Relaxed structures: Sn2S3Se

In Sn2S3Se, every Sn atom was replaced by Ti, Ge, Zr or Hf. Each began in the structure of Sn2S3Se, and the atoms and the lattice relaxed within its symmetry.

Ti2S3Se (P3m1), relaxed in PBE+D3(BJ) (GPAW):
{"group": "P3m1", "cell": {"a": 3.387, "c": 11.506}, "sites": [["S", "1a", 0, 0, 0.5019], ["S", "1b", "1/3", "2/3", 0.7448], ["S", "1c", "2/3", "1/3", 0.2548], ["Se", "1a", 0, 0, 0.0069], ["Ti", "1b", "1/3", "2/3", 0.378], ["Ti", "1c", "2/3", "1/3", 0.8636]]}

Hf2S3Se (P3m1), relaxed in PBE+D3(BJ) (GPAW) (doubtful):
{"group": "P3m1", "cell": {"a": 3.637, "c": 11.848}, "sites": [["Hf", "1b", "1/3", "2/3", 0.3777], ["Hf", "1c", "2/3", "1/3", 0.8658], ["S", "1a", 0, 0, 0.4996], ["S", "1b", "1/3", "2/3", 0.7462], ["S", "1c", "2/3", "1/3", 0.2559], ["Se", "1a", 0, 0, 0.0048]]}
